Relaxed structures from a DFT study of B on Ti's site in SrTiO3 (Pm-3m)

They can include metastable forms and reference structures, such as a clean host or a free molecule. Learned potentials proposed many of the starting structures, and made any amorphous part.

A periodic cell (BO36Sr12Ti11, charge -1), relaxed in r2SCAN:
60
Lattice="3.9067 7.8133 3.9067 3.9067 3.9067 -7.8133 -3.9067 7.8133 -3.9067" pbc="T T T"
Sr 0.021 11.742 -11.674
Ti 1.91 9.711 -9.72
O 0.025 9.928 -9.746
B 1.413 13.036 -9.225
O 1.845 13.471 -7.971
O 1.988 9.869 -7.832
Sr -0.132 11.552 -7.686
O 2.1 15.607 -6.069
O 2.233 7.819 -5.965
O 3.913 13.54 -5.964
O 0.038 9.602 -5.931
O 3.921 10.031 -5.865
O 1.826 3.955 -5.763
O 4.072 5.631 -5.782
Ti 1.891 5.864 -5.811
O 0.051 6.091 -5.839
O 5.725 7.975 -5.762
Ti -1.998 9.732 -5.817
Ti 1.967 9.732 -5.84
Ti 5.829 9.752 -5.844
O 1.789 11.729 -5.78
Ti 1.914 13.623 -5.815
O 5.729 15.678 -5.798
O -1.904 9.841 -4.043
O 2.037 13.781 -3.963
O 1.961 17.481 -3.976
Sr -0.011 3.918 -3.882
O 1.99 5.983 -3.912
Sr 3.935 7.745 -3.936
O 1.986 9.677 -3.949
O 5.948 9.975 -3.926
Sr 3.921 11.71 -3.908
O 5.885 13.613 -3.907
Sr 3.892 15.613 -3.91
Sr -0.102 7.936 -3.783
Sr -0.108 11.634 -3.828
O 2.038 3.941 -2.06
O 0.002 2.14 -1.966
O -0.015 5.843 -2.004
O 3.979 9.635 -2.045
Ti 5.841 9.737 -1.974
O 0.163 9.937 -1.976
O 2.2 11.781 -2.048
O 0.05 13.538 -2.034
O 1.798 15.626 -1.951
Ti 1.926 5.879 -1.937
O 3.92 5.993 -1.944
O 1.887 7.833 -1.863
O -1.919 7.975 -1.948
Ti 1.941 9.776 -1.947
Ti 1.914 13.671 -1.914
Sr -0.099 11.615 -0.113
O 1.929 5.807 -0.03
Sr -0.03 7.821 -0.04
Sr 3.907 7.818 -0.022
O 2.044 9.915 -0.016
O 1.942 13.684 -0.011
Sr 0.122 3.798 0.085
O 2.154 7.893 1.822
Ti 1.958 9.729 1.941

A periodic cell (BO36Sr12Ti11, charge +1), relaxed in r2SCAN:
60
Lattice="3.9067 7.8133 3.9067 3.9067 3.9067 -7.8133 -3.9067 7.8133 -3.9067" pbc="T T T"
O 0.069 9.764 -9.815
O 1.22 13 -9.739
B 2.362 13.969 -9.266
O 1.977 9.897 -7.894
O 2.086 5.873 -7.824
Sr -0.03 11.718 -7.815
O 2.183 13.861 -7.785
O 2.072 3.925 -5.952
O 0.045 9.846 -5.997
O 0.015 13.59 -5.967
Ti 1.854 5.804 -5.875
O 1.888 7.803 -5.912
O 3.936 9.58 -5.863
Ti -1.972 9.709 -5.9
Ti 1.931 9.735 -5.904
O 2.104 11.717 -5.915
Ti 1.987 13.636 -5.873
Ti 5.86 9.623 -5.829
O 5.762 11.64 -5.82
O 3.914 6.006 -5.671
O 3.949 13.759 -5.719
O 1.912 15.64 -5.747
O -1.883 9.787 -4.15
O 1.979 2.072 -4.006
O 1.841 5.874 -3.934
O -1.906 6.051 -3.873
Sr 3.919 7.795 -3.861
Sr -0.019 7.873 -3.917
O 5.845 9.672 -3.912
O 1.869 9.786 -3.903
Sr -0.053 11.603 -3.897
Sr 3.875 11.647 -3.934
O 1.868 13.554 -3.915
Sr 3.911 15.595 -3.905
O 2.061 15.585 -2.127
O -1.785 3.889 -2.003
O 1.802 3.947 -2.039
Ti -1.875 5.668 -1.96
Ti 1.941 5.817 -1.985
O 3.862 9.86 -1.968
O 3.896 13.524 -2.05
Ti 1.909 13.649 -1.996
O -0.024 6.108 -1.938
O 2.039 7.822 -1.944
O -0.249 9.55 -1.872
Ti 1.964 9.735 -1.926
Ti 5.909 9.735 -1.945
O -1.76 11.492 -1.868
O 1.802 11.698 -1.851
O -0.003 13.747 -1.897
O 1.995 5.756 0.02
Sr 3.905 7.731 -0.028
Sr 0.063 7.763 0.038
O 1.872 9.71 0.017
Sr 3.928 11.645 -0.043
Sr 0.023 15.619 -0.02
Sr 0.133 3.729 0.09
Sr 0.08 11.737 0.078
O 3.896 9.593 1.832
Ti 1.968 9.621 1.969

A periodic cell (BO36Sr12Ti11, charge +3), relaxed in r2SCAN:
60
Lattice="3.9067 7.8133 3.9067 3.9067 3.9067 -7.8133 -3.9067 7.8133 -3.9067" pbc="T T T"
O 1.389 13.215 -10.267
O 0.067 9.859 -9.79
O 2.116 13.618 -7.939
Sr 3.873 7.79 -7.823
O 1.937 9.924 -7.849
Sr -0.038 11.703 -7.788
Sr 4.021 15.686 -7.685
Ti -2.005 9.693 -6.005
Ti 1.827 5.788 -5.918
O 4.02 5.946 -5.901
O 1.923 7.787 -5.94
O 3.95 9.593 -5.861
Ti 1.911 9.732 -5.857
O 0.028 13.615 -5.935
O 1.985 15.629 -5.913
O 2.005 3.898 -5.795
O -1.867 7.81 -5.82
O -0.01 9.803 -5.79
O 2.053 11.708 -5.833
Ti 1.969 13.627 -5.85
O 3.932 13.697 -5.821
O -1.917 5.937 -3.858
O 1.971 5.888 -3.924
Sr 3.936 7.748 -3.924
Sr 0.034 7.792 -3.944
O 1.944 9.715 -3.895
O 5.857 9.812 -3.897
Sr -0.033 11.637 -3.883
Sr 3.855 11.647 -3.923
O 5.908 13.573 -3.92
O 1.928 13.693 -3.92
Sr 3.868 15.56 -3.915
O 2.004 17.521 -3.911
O -2.184 9.829 -3.775
O 1.876 3.876 -1.962
Ti 1.947 5.817 -1.99
Ti 5.859 9.738 -2.028
Ti 1.886 13.635 -1.958
O 3.909 13.601 -1.991
O -1.885 3.889 -1.896
Ti -1.927 5.676 -1.93
O -0.023 6.019 -1.938
O 2.004 7.798 -1.878
O -0.136 9.671 -1.913
Ti 1.962 9.714 -1.937
O 3.902 9.793 -1.925
O 1.888 11.716 -1.93
O 0.018 13.731 -1.925
O -1.678 11.556 -1.719
B -1.376 10.181 -1.41
Sr 3.894 7.73 -0.059
O 1.999 5.705 0.03
Sr 0.032 7.764 0.029
O 1.909 9.791 0.006
Sr 3.903 11.662 -0.04
Ti 1.935 5.751 1.93
O 1.895 7.736 1.895
Ti 1.939 9.626 1.939
O 3.899 9.659 1.872
Sr 3.833 7.732 3.81

A periodic cell (BO36Sr12Ti11, charge +2, atomic moments summing to 0.9 μB), relaxed in r2SCAN:
60
Lattice="3.9067 7.8133 3.9067 3.9067 3.9067 -7.8133 -3.9067 7.8133 -3.9067" pbc="T T T"
O 0.075 9.8 -9.826
O 1.224 13.118 -9.811
O -1.901 9.827 -7.884
O 1.956 9.91 -7.885
O 2.138 5.846 -7.811
Sr -0.055 11.662 -7.757
O 2.222 13.77 -7.843
Sr 3.994 15.661 -7.693
O 0.027 13.604 -5.985
O 2.07 3.923 -5.905
Ti 1.813 5.797 -5.878
O 1.907 7.797 -5.931
O 3.944 9.584 -5.886
Ti -1.979 9.694 -5.879
Ti 1.94 9.72 -5.873
O 0.032 9.83 -5.906
O 2.092 11.712 -5.903
Ti 5.857 9.649 -5.831
O 5.775 11.649 -5.844
Ti 5.872 13.536 -5.841
Ti 1.983 13.619 -5.835
O 1.944 15.638 -5.82
O 3.977 6.019 -5.68
O 3.958 13.741 -5.707
O -2.011 9.713 -4.082
O 1.901 5.882 -3.947
O -1.897 6.026 -3.88
Sr 0.007 7.856 -3.919
O 5.836 9.721 -3.914
O 1.92 9.771 -3.91
Sr -0.047 11.604 -3.881
Sr 3.868 11.638 -3.92
O 1.867 13.578 -3.927
Sr 3.891 15.601 -3.9
Sr 3.919 7.83 -3.83
O 3.894 13.542 -2.061
O 2.056 15.582 -2.104
O -1.81 3.895 -1.968
O 1.845 3.924 -2.02
Ti 1.957 5.823 -1.967
Ti 1.888 13.646 -1.955
Ti -1.888 5.677 -1.941
O -0.018 6.072 -1.939
O 2.031 7.816 -1.931
O -0.209 9.596 -1.942
Ti 1.963 9.735 -1.911
Ti 5.896 9.737 -1.938
O 3.875 9.844 -1.928
O 1.823 11.701 -1.876
O 0.003 13.748 -1.899
O -1.718 11.53 -1.831
B -1.449 10.138 -1.449
Sr 0.094 3.802 0.038
O 2.013 5.752 0.009
Sr 3.917 7.732 -0.026
Sr 0.059 7.768 0.039
O 1.85 9.735 0.01
Sr 3.932 11.645 -0.015
O 3.896 9.624 1.792
Sr 3.878 7.757 3.855

A periodic cell (BO36Sr12Ti11, charge +3), relaxed in r2SCAN:
60
Lattice="3.9067 7.8133 3.9067 3.9067 3.9067 -7.8133 -3.9067 7.8133 -3.9067" pbc="T T T"
Ti 1.954 9.544 -9.752
O 0.034 9.871 -9.782
O 1.48 13.206 -9.165
O 1.913 9.819 -7.859
O 1.867 13.842 -7.908
O 2.03 5.851 -7.789
Sr 3.948 7.681 -7.759
O -1.94 9.776 -7.796
Sr 3.927 11.664 -7.784
Sr -0.116 11.638 -7.74
O 3.946 9.638 -5.911
Ti -1.969 9.695 -5.874
Ti 1.944 9.719 -5.88
O 1.999 11.713 -5.942
Ti 5.834 13.546 -5.859
O -0.01 13.638 -5.876
O 3.907 13.648 -5.863
Ti 1.79 5.792 -5.845
O 1.976 7.77 -5.844
O 0.016 9.769 -5.844
O 5.824 11.651 -5.795
O 1.999 15.586 -5.847
Ti 1.938 13.632 -5.743
O 4.045 5.797 -5.64
Sr 0.102 11.774 -4.036
O 1.873 5.771 -3.908
O -1.944 6.024 -3.854
Sr 0.025 7.805 -3.933
Sr 3.854 7.8 -3.879
O 5.854 9.61 -3.933
O 1.988 9.833 -3.927
Sr 3.893 11.642 -3.912
Sr 7.764 11.688 -3.921
O 1.935 13.606 -3.902
Sr 3.87 15.574 -3.887
O -1.893 9.676 -3.762
B -1.41 10.19 -2.521
O -1.749 11.558 -2.226
O -0.124 9.747 -2.091
Ti 1.915 5.828 -1.959
O 1.941 7.822 -2.034
Ti 1.97 9.724 -1.973
Ti 5.884 9.72 -1.995
O 5.835 11.677 -2.02
O 3.893 13.643 -1.994
O 1.991 15.619 -1.987
O 1.895 3.896 -1.883
O -0.066 5.999 -1.92
O 3.89 9.745 -1.942
Ti 1.877 13.638 -1.856
O 0.009 13.698 -1.93
O 1.928 11.725 -1.842
Sr -0.053 11.612 -0.058
O 1.968 5.931 -0.01
Sr 3.896 7.792 -0.017
O 1.906 9.666 -0.001
Sr 3.908 11.607 -0.002
Ti 1.939 5.768 1.907
O 1.974 11.675 1.906
O 3.911 9.697 1.967

A periodic cell (BO36Sr12Ti11, charge +2, atomic moments summing to 0.9 μB), relaxed in r2SCAN:
60
Lattice="3.9067 7.8133 3.9067 3.9067 3.9067 -7.8133 -3.9067 7.8133 -3.9067" pbc="T T T"
O 0.07 9.974 -9.761
O 2.006 13.103 -9.062
O 1.975 9.808 -7.894
O 1.79 13.802 -7.901
Sr -0.062 11.642 -7.751
O 3.934 5.936 -6.146
O 3.914 13.558 -6.056
O 1.949 11.719 -5.993
Ti 1.933 5.815 -5.91
O 1.971 7.849 -5.874
Ti -1.998 9.717 -5.879
Ti 1.95 9.748 -5.85
O 3.935 9.772 -5.886
O 0.025 5.935 -5.787
O -0.016 9.753 -5.822
O 0.057 13.668 -5.836
O 2.111 15.585 -5.836
Ti 1.972 13.585 -5.719
O 2.076 5.779 -3.951
Sr 3.862 7.822 -3.968
O 5.931 9.587 -3.968
O 5.712 13.727 -3.97
O 1.961 1.998 -3.893
O -1.987 6.096 -3.878
Sr 0.03 7.841 -3.924
O 2.02 9.851 -3.939
Sr -0.066 11.593 -3.866
Sr 3.934 11.651 -3.89
O 2.068 13.564 -3.895
Sr 3.876 15.592 -3.844
O -1.971 9.611 -3.721
B -2.464 10.142 -2.477
O 2.037 7.785 -2.063
O 5.851 11.729 -2.073
Ti -1.988 5.671 -1.995
Ti 1.974 5.847 -1.992
O -0.032 5.977 -2.019
O 4.025 9.715 -2.011
Ti 5.883 9.687 -2.012
O 0.017 13.5 -2.018
O 1.887 15.624 -2.038
O -0.005 1.982 -1.868
O 1.938 3.904 -1.889
Ti 1.982 9.717 -1.941
O 0.191 9.779 -1.922
Ti 1.955 13.619 -1.877
O 2.1 11.732 -1.807
Sr -0.103 3.968 -0.113
Sr -0.044 11.594 -0.1
O 1.943 5.91 -0.035
Sr 0.067 7.736 -0.003
Sr 3.923 7.753 -0.032
O 2.116 9.626 0.004
Sr 3.975 11.649 -0.042
O 1.801 3.712 1.715
O 1.893 11.701 1.814
Ti 1.941 5.773 1.895
Ti 1.933 9.644 1.921
O 2.02 7.73 2.007
Sr 3.857 7.787 3.855

A periodic cell (BO36Sr12Ti11, charge -1), relaxed in r2SCAN:
60
Lattice="3.9067 7.8133 3.9067 3.9067 3.9067 -7.8133 -3.9067 7.8133 -3.9067" pbc="T T T"
Sr 0.106 11.832 -11.589
O 1.962 11.876 -9.601
B 2.519 13.093 -9.195
O 2.111 13.647 -7.987
O 2.011 6.048 -7.858
Sr 0.03 7.812 -7.79
O 1.861 9.675 -7.847
Sr 0.051 11.738 -7.849
Sr 3.87 15.569 -7.814
Sr 4.053 11.569 -7.661
O 2.054 11.727 -6.001
O 3.914 17.597 -5.982
O 3.859 9.68 -5.929
O -0.012 9.929 -5.901
O 1.854 15.624 -5.883
Ti 1.954 5.871 -5.826
O 3.736 5.96 -5.785
O 1.746 7.848 -5.765
Ti 1.952 9.747 -5.824
Ti -1.917 9.761 -5.849
O 5.704 11.792 -5.752
Ti 1.968 13.63 -5.806
Ti 5.891 13.652 -5.823
O 3.862 13.807 -5.784
O -2.019 9.688 -4.07
O 1.987 2.056 -4.004
Sr 4.032 7.722 -3.989
O 1.748 13.554 -3.975
Sr 0.026 3.891 -3.897
O 1.73 5.793 -3.927
O -1.833 6.061 -3.917
O 5.714 9.726 -3.908
O 1.894 9.903 -3.909
Sr 3.901 11.692 -3.879
Sr -0.008 7.861 -3.844
Sr -0.088 11.613 -3.81
O 3.894 5.789 -2.193
O 2.05 15.633 -2.169
O 2.027 7.835 -2.104
O 5.86 11.733 -2.097
O 3.806 13.55 -2.14
Ti 1.996 5.854 -1.956
Ti 5.92 9.787 -1.964
O 1.835 3.945 -1.921
Ti -1.878 5.807 -1.905
O -0.167 9.577 -1.926
Ti 1.994 9.743 -1.908
O 3.835 9.882 -1.895
Ti 1.959 13.688 -1.899
O -0.008 5.977 -1.838
O 1.733 11.725 -1.848
O -0.005 13.901 -1.812
O 2.091 6.003 -0.035
Sr 3.963 7.817 0
O 1.823 9.667 -0.023
Sr 0.159 3.793 0.138
O 3.87 9.703 1.807
O 2.005 11.779 1.775
O 2.062 4.06 1.872
Ti 2.033 5.838 2.016

A periodic cell (BO78Sr26Ti25, charge -1), relaxed in r2SCAN:
130
Lattice="11.72 3.9067 0 0 11.72 -3.9067 3.9067 0 11.72" pbc="T T T"
O 9.91 11.734 -2.051
O 3.906 9.795 -1.986
Ti 5.867 9.802 -1.961
Ti 9.79 9.759 -1.952
O 7.842 9.875 -1.952
O 7.898 13.595 -2.042
Ti 9.752 13.672 -1.963
O 1.88 7.889 -1.948
Ti 1.923 9.753 -1.928
O 5.847 11.738 -1.926
O 1.954 11.905 -1.916
O 11.747 13.809 -1.912
O 1.971 2.022 -0.158
Sr 3.884 11.758 -0.052
Sr 0.056 0.043 0.044
Sr 7.822 3.913 0.005
O 9.875 5.81 0.006
O 1.958 5.894 -0.032
O 5.909 5.947 -0.007
Sr 3.925 7.831 -0.01
Sr 7.816 7.844 -0.016
O 5.863 9.749 -0.017
O 1.994 9.885 -0.01
O 9.804 9.859 -0.009
Sr 7.824 11.73 -0.017
Sr 11.72 11.712 -0.009
O 9.752 13.626 -0.001
Sr 3.807 3.829 0.099
Sr 11.836 7.731 0.072
O 6.068 3.967 1.908
O 3.953 5.785 1.936
O 7.89 6.051 1.93
O 10.012 7.824 1.887
O 2.149 7.905 1.861
O 7.846 9.628 1.913
Ti 5.864 9.784 1.943
O 6.032 11.744 1.89
O 11.731 13.568 1.916
Ti 5.844 1.974 1.973
O 4.065 2.091 1.954
O 9.696 3.946 2.028
O 1.847 4.086 2.008
Ti 1.926 5.863 1.964
Ti 5.831 5.872 1.954
Ti 9.739 5.861 2
O 5.758 7.85 1.962
Ti 1.97 9.753 1.962
Ti 9.78 9.763 1.956
O 3.936 9.967 1.965
O 11.723 10.018 1.964
O 9.613 11.741 2.015
Ti 9.74 13.654 1.992
O 11.882 5.684 2.051
B 1.405 1.354 2.512
O 1.847 1.806 3.75
Sr 3.82 3.825 3.806
O 5.991 2.02 3.887
Sr 7.801 3.916 3.932
O 5.908 5.901 3.89
O 9.784 5.943 3.907
O 1.983 6.051 3.909
Sr 3.921 7.835 3.898
Sr 7.807 7.843 3.928
Sr 11.761 7.782 3.88
O 9.757 9.722 3.898
O 5.918 9.809 3.887
Sr 3.92 11.737 3.897
Sr 7.804 11.727 3.916
Sr 11.729 11.75 3.922
O 13.673 13.636 3.903
O 9.839 13.746 3.9
Sr 11.589 3.76 4.051
O 3.892 1.852 5.717
O 13.795 7.826 5.678
O 5.739 3.949 5.842
O 9.87 3.93 5.833
O 11.721 6.008 5.844
O 5.993 7.86 5.849
O 3.932 9.676 5.809
O 11.736 9.674 5.836
Ti 13.676 9.772 5.841
O 5.751 11.741 5.799
O 9.917 11.742 5.79
Ti 5.854 1.961 5.855
O 7.828 2.118 5.898
O 13.539 3.949 5.922
O 7.825 5.77 5.856
Ti 13.648 5.846 5.893
Ti 5.85 5.865 5.854
Ti 9.757 5.889 5.892
O 3.922 6.02 5.857
O 9.649 7.837 5.921
Ti 5.869 9.788 5.861
Ti 9.763 9.797 5.867
O 7.828 9.924 5.882
Ti 9.763 13.691 5.884
Ti 13.689 13.69 5.871
O 11.752 13.825 5.876
O 13.572 11.755 5.966
O 5.809 1.969 7.724
Sr 3.921 3.927 7.791
Sr 7.83 3.919 7.816
Sr 11.719 3.915 7.845
O 9.787 5.841 7.816
O 5.883 5.946 7.795
O 13.691 5.984 7.755
Sr 3.912 7.826 7.792
Sr 11.715 7.836 7.827
Sr 7.814 7.857 7.817
O 13.686 9.673 7.793
O 9.81 9.837 7.804
O 5.847 9.864 7.821
Sr 11.718 11.731 7.821
O 9.79 13.654 7.777
O 13.773 13.811 7.8
Sr 7.725 11.846 7.921
O 7.841 1.86 9.67
O 3.905 2.11 9.688
O 13.803 3.949 9.663
O 6.001 3.959 9.675
O 3.934 5.785 9.737
O 9.858 7.85 9.71
Ti 5.863 1.949 9.782
O 9.665 3.938 9.804
Ti 5.877 5.835 9.764
O 11.748 5.788 9.768
Ti 9.764 5.87 9.792
Ti 13.707 5.874 9.807
O 7.831 6.023 9.759
O 13.583 7.831 9.83

A periodic cell (BO78Sr26Ti25, charge +1), relaxed in r2SCAN:
130
Lattice="11.72 3.9067 0 0 11.72 -3.9067 3.9067 0 11.72" pbc="T T T"
Ti 1.989 9.603 -1.955
O 7.808 9.72 -1.985
Ti 5.865 9.775 -1.962
O 3.861 10.012 -1.956
O 5.925 11.756 -1.999
Ti 9.804 13.669 -1.957
O 11.769 13.705 -1.994
O 7.783 13.792 -1.954
O 2.082 7.825 -1.931
O 5.712 7.851 -1.928
Ti 9.801 9.744 -1.941
O 11.735 9.908 -1.913
O 9.713 11.765 -1.924
O 1.97 2.005 -0.238
O 1.941 9.947 -0.077
O 5.786 2.007 0.004
Sr 7.788 3.887 -0.038
O 2.016 5.738 0.008
O 5.787 5.821 -0.012
O 9.848 5.889 -0.023
Sr 3.942 7.762 0.031
Sr 7.812 7.823 -0.02
O 9.743 9.745 -0.006
O 5.881 9.808 -0.016
Sr 3.963 11.73 0.035
Sr 7.83 11.705 -0.004
Sr 11.695 11.682 0.022
O 9.808 13.724 -0.03
Sr 3.837 3.791 0.061
Sr 11.805 7.709 0.061
O 9.862 3.923 1.904
O 7.805 5.742 1.856
Ti 9.663 5.821 1.938
Ti 5.815 5.855 1.947
O 1.876 7.784 1.863
O 5.947 7.802 1.875
O 11.755 9.621 1.907
O 3.908 9.67 1.905
Ti 1.953 9.789 1.937
Ti 5.866 9.757 1.947
O 2.043 11.744 1.925
O 9.885 11.703 1.903
O 7.851 13.591 1.865
Ti 9.776 13.669 1.947
O 11.749 13.743 1.913
O 1.245 1.265 2
O 3.662 1.778 2.023
Ti 5.888 1.955 1.983
O 5.713 3.906 1.991
Ti 1.953 5.841 1.974
O 3.905 5.941 2.011
O 9.743 7.775 1.974
Ti 9.773 9.743 1.956
O 7.835 9.806 1.97
O 5.805 11.706 1.962
O 2.122 3.702 2.064
O 11.733 5.979 2.068
B 2.366 2.285 2.453
O 5.81 1.938 3.882
O 2.194 2.152 3.931
Sr 7.816 3.892 3.925
Sr 11.683 3.911 3.918
O 9.653 5.817 3.897
O 5.932 5.939 3.897
Sr 3.911 7.832 3.923
Sr 7.817 7.822 3.913
Sr 11.76 7.819 3.913
O 5.838 9.694 3.891
O 9.812 9.802 3.893
O 13.641 9.766 3.896
Sr 3.904 11.704 3.885
Sr 7.831 11.721 3.885
Sr 11.725 11.732 3.918
O 9.809 13.634 3.874
O 13.685 13.684 3.862
Sr 3.994 3.986 3.988
O 11.74 5.81 5.717
O 5.95 11.713 5.71
O 5.956 3.938 5.803
O 3.921 5.827 5.814
Ti 9.792 5.872 5.837
Ti 13.706 5.881 5.843
O 9.849 7.823 5.816
O 7.817 9.696 5.831
O 13.764 11.745 5.82
Ti 5.874 1.954 5.882
O 9.723 3.912 5.886
Ti 5.887 5.881 5.882
O 7.823 5.953 5.926
O 5.795 7.858 5.938
O 13.619 7.855 5.935
Ti 5.863 9.779 5.853
Ti 9.768 9.779 5.863
Ti 13.672 9.776 5.879
O 3.908 9.877 5.872
O 11.73 9.863 5.892
O 9.697 11.729 5.882
O 11.726 13.6 5.868
Ti 9.741 13.679 5.854
Ti 13.66 13.676 5.864
O 3.933 2.028 5.964
O 5.977 2.012 7.719
Sr 3.903 3.906 7.798
Sr 7.843 3.898 7.792
Sr 11.724 3.912 7.788
O 5.811 5.9 7.807
O 9.85 5.916 7.798
O 13.562 5.863 7.785
Sr 3.88 7.798 7.784
Sr 7.87 7.789 7.783
Sr 11.723 7.822 7.814
O 9.742 9.746 7.805
O 13.717 9.852 7.818
Sr 11.718 11.725 7.82
Sr 7.807 11.792 7.809
O 13.664 13.669 7.801
O 5.874 9.984 7.859
O 3.885 1.866 9.607
O 5.752 3.922 9.642
Ti 5.853 1.905 9.731
O 7.853 2.051 9.675
O 9.889 3.921 9.699
O 7.81 5.774 9.687
Ti 13.674 5.856 9.737
O 13.768 7.843 9.714
O 13.572 3.925 9.756
Ti 5.873 5.745 9.761
Ti 9.767 5.843 9.764
O 11.711 5.998 9.833
Sr 3.909 0.042 11.691

A periodic cell (BO78Sr26Ti25, charge +3), relaxed in r2SCAN:
130
Lattice="11.72 3.9067 0 0 11.72 -3.9067 3.9067 0 11.72" pbc="T T T"
O 5.775 7.851 -1.957
Ti 5.862 9.782 -1.956
O 7.816 9.769 -1.963
Ti 9.776 9.759 -1.957
O 9.783 11.756 -1.994
Ti 9.794 13.685 -1.958
O 11.768 13.787 -1.98
O 0.024 5.908 -1.921
O 2.007 7.809 -1.879
Ti 1.971 9.591 -1.946
O 3.861 9.964 -1.925
O 5.897 11.76 -1.916
O 7.803 13.743 -1.912
O 1.93 9.984 -0.056
O 5.855 1.963 0.04
Sr 7.783 3.893 -0.029
O 2.006 5.731 0.038
O 9.791 5.82 -0.03
O 5.851 5.882 0.014
Sr 3.95 7.784 0.025
Sr 7.795 7.827 -0.023
Sr 11.67 7.829 -0.015
O 5.887 9.767 0.013
O 9.769 9.811 0.003
Sr 3.974 11.717 0.041
Sr 7.84 11.706 -0.01
Sr 11.68 11.688 0.018
O 9.81 13.653 -0.003
O 1.721 2.012 0.131
Sr 3.872 3.849 0.071
O 1.38 1.479 1.439
O 1.893 7.804 1.819
Ti 5.901 1.958 1.947
O 7.821 5.803 1.93
Ti 9.642 5.831 1.925
O 11.834 5.943 1.893
O 9.773 7.783 1.905
O 11.774 9.631 1.946
O 3.914 9.704 1.93
Ti 1.954 9.801 1.936
O 7.838 13.622 1.916
Ti 9.777 13.667 1.944
O 3.784 1.886 2.017
O 5.786 3.922 1.99
O 9.812 3.925 1.97
Ti 1.957 5.904 1.974
Ti 5.806 5.863 1.958
O 3.928 5.964 1.996
O 5.947 7.823 1.968
Ti 9.77 9.742 1.959
Ti 5.87 9.751 1.953
O 7.846 9.801 1.984
O 5.835 11.72 1.972
O 9.869 11.709 1.985
O 11.736 13.732 1.976
O 2.243 3.756 2.222
B 2.569 2.414 2.533
O 2.131 1.898 3.785
O 5.84 1.984 3.932
Sr 7.829 3.906 3.924
Sr 11.685 3.92 3.933
O 5.907 5.898 3.939
O 9.813 5.888 3.862
Sr 3.921 7.842 3.937
Sr 7.82 7.817 3.919
Sr 11.788 7.786 3.875
O 9.801 9.742 3.908
O 5.853 9.763 3.937
O 13.681 9.88 3.908
Sr 3.893 11.682 3.886
Sr 7.841 11.685 3.879
Sr 11.716 11.727 3.913
O 13.692 13.617 3.881
O 9.704 13.698 3.925
Sr 4.051 4.052 4.056
Ti 5.884 1.942 5.809
O 9.758 3.914 5.833
O 11.764 5.838 5.755
Ti 9.807 5.875 5.845
O 13.685 7.829 5.765
Ti 9.743 13.675 5.85
O 11.702 13.653 5.845
Ti 13.651 13.658 5.847
O 2.021 0.02 5.899
O 3.94 2.006 5.938
O 5.936 3.92 5.903
O 3.935 5.87 5.876
Ti 5.902 5.875 5.902
O 7.849 5.913 5.869
Ti 13.712 5.876 5.878
O 9.818 7.821 5.882
O 3.905 9.795 5.886
Ti 5.87 9.758 5.871
O 7.821 9.751 5.86
Ti 9.785 9.762 5.854
O 11.734 9.806 5.886
Ti 13.671 9.774 5.86
O 5.879 11.733 5.878
O 9.733 11.732 5.856
O 13.697 11.737 5.913
O 5.86 7.842 5.97
Sr 15.525 15.564 7.7
O 5.961 1.946 7.826
Sr 3.897 3.917 7.809
Sr 7.856 3.912 7.792
Sr 11.719 3.92 7.808
O 9.82 5.86 7.802
O 13.613 5.941 7.768
Sr 3.877 7.778 7.794
Sr 7.873 7.787 7.796
Sr 11.72 7.825 7.816
O 13.702 9.735 7.815
O 9.748 9.802 7.825
Sr 7.863 11.717 7.78
Sr 11.727 11.723 7.813
O 13.641 13.733 7.808
O 5.878 5.851 7.854
O 5.878 9.933 7.887
Ti 5.846 1.889 9.631
O 3.897 1.919 9.664
O 13.63 3.917 9.687
O 5.813 3.862 9.813
O 9.798 3.917 9.781
Ti 5.874 5.736 9.792
O 7.817 5.824 9.751
Ti 9.762 5.845 9.774
O 11.714 5.928 9.783
Ti 13.665 5.859 9.759
O 13.711 7.832 9.794
O 7.775 1.986 9.906
